Relaxed structures: InGa2Sb3Te9

In a sheet of InGa2Sb3Te9, every In atom was replaced by Al, Sc or Bi. Each began in the structure of InGa2Sb3Te9, and the atoms and the in-plane lattice relaxed within its symmetry.

A sheet of AlGa2Sb3Te9, unstable to distortion according to a learned potential, relaxed in PBEsol (GPAW):
15
Lattice="0 7.082 0 -6.1332 -3.541 0 0 0 19.8953" pbc="T T F"
Te -4.089 -2.361 6.439
Te 0 4.721 6.439
Te -2.044 1.18 6.455
Sb -2.044 -1.176 8.208
Sb -4.085 2.358 8.208
Sb -0.004 2.358 8.208
Te -4.078 0.006 10.224
Te -0.01 0.006 10.224
Te -2.044 3.529 10.224
Al -2.044 1.18 11.907
Ga -4.089 -2.361 12.13
Ga 0 4.721 12.13
Te -2.044 -1.113 13.406
Te -4.03 2.327 13.406
Te -0.059 2.327 13.406

A sheet of ScGa2Sb3Te9, unstable to distortion according to a learned potential, relaxed in PBEsol (GPAW):
15
Lattice="0 7.1628 0 -6.2032 -3.5814 0 0 0 19.9778" pbc="T T F"
Te -4.135 -2.388 6.493
Te -2.068 1.194 6.487
Te 0 4.775 6.493
Sb -2.068 -1.172 8.227
Sb -4.117 2.377 8.227
Sb -0.019 2.377 8.227
Te -4.159 -0.014 10.233
Te -6.18 3.568 10.233
Te -2.068 3.609 10.233
Sc -2.068 1.194 11.882
Ga -4.135 -2.388 12.235
Ga 0 4.775 12.235
Te -6.191 -1.187 13.484
Te -4.148 2.395 13.484
Te -2.068 5.955 13.484

A sheet of Ga2BiSb3Te9, unstable to distortion according to a learned potential, relaxed in PBEsol (GPAW):
15
Lattice="0 7.2296 0 -6.261 -3.6148 0 0 0 20.0899" pbc="T T F"
Te -2.087 1.205 6.498
Te -4.174 -2.41 6.578
Te 0 4.82 6.578
Sb -2.087 -1.158 8.275
Sb -4.134 2.387 8.275
Sb -0.04 2.387 8.275
Te -4.273 -0.057 10.262
Te -6.162 3.558 10.262
Te -2.087 3.729 10.262
Ga -4.174 -2.41 12.138
Ga 0 4.82 12.138
Bi -2.087 1.205 12.169
Te -6.046 -1.081 13.604
Te -4.389 2.534 13.604
Te -2.087 5.776 13.604

A sheet of Ga2BiSb3Te9, held on the lattice of InGa2Sb3Te9, relaxed in PBEsol (GPAW):
15
Lattice="0 7.1522 0 -6.194 -3.5761 0 0 0 19.9918" pbc="T T F"
Te -2.065 1.192 6.34
Te -4.129 -2.384 6.428
Te 0 4.768 6.428
Sb -2.065 -1.145 8.146
Sb -4.088 2.36 8.146
Sb -0.041 2.36 8.146
Te -4.231 -0.059 10.155
Te -6.093 3.518 10.155
Te -2.065 3.693 10.155
Ga -4.129 -2.384 12.038
Ga 0 4.768 12.038
Bi -2.065 1.192 12.083
Te -5.983 -1.07 13.533
Te -4.341 2.506 13.533
Te -2.065 5.716 13.533
